Ti3VSe8 (P-3m1)

This crystal was built from Hf3TaSe8 (P-3m1; itself made from HfSe2 by substitution) by replacing Hf by Ti, then replacing Ta by V.

Method
We optimised the atoms and lattice with plane-wave rev-vdW-DF2 in VASP, keeping the symmetry. For comparison we relaxed it with r2SCAN+rVV10 (VASP).

Computing times, on virtual CPUs of a shared Intel Xeon server
Method | k-points | One run
rev-vdW-DF2 (VASP) | 10×10×1 | 4 min on 16 CPUs
r2SCAN+rVV10 (VASP) | 10×10×1 | 7.3 min on 16 CPUs
One run is the wall time to compute the 12-atom cell from scratch, at fixed geometry with those k-points, plus any analysis of its bands, orbitals and charges, which differs between methods.

The density of states is a broadened average over interpolated bands, and can be 20% or more from the value at the Fermi level itself. The spins were started parallel, and another order may lie lower.

Structure
{"space_group": "P-3m1 (No. 164)", "abc_angstrom": [3.49, 3.49, 23.842], "angles": [90, 90, 120], "sites": [["Se", "2d", 0.6667, 0.3333, 0.1829], ["Se", "2d", 0.3333, 0.6667, 0.0631], ["Se", "2d", 0.6667, 0.3333, 0.4346], ["Se", "2d", 0.3333, 0.6667, 0.3137], ["Ti", "2c", 0, 0, 0.2483], ["Ti", "1b", 0, 0, 0.5], ["V", "1a", 0, 0, 0]]}

Properties
Property | rev-vdW-DF2 | r2SCAN+rVV10
Formation energy (eV/atom) | −1.036 | −1.190
Spin moment per atom (μB) | 0.08 | 0.09
Volume per atom (Å³) | 20.96 | 21.70
Density of states within 0.4 eV of E_F (states/eV per atom) | 0.49 | 0.39

It has no band gap in rev-vdW-DF2, and the states at the Fermi level are mainly Ti d, V d and Se p. The hybrid HSE06 in the program VASP has no result, as it failed a test of convergence.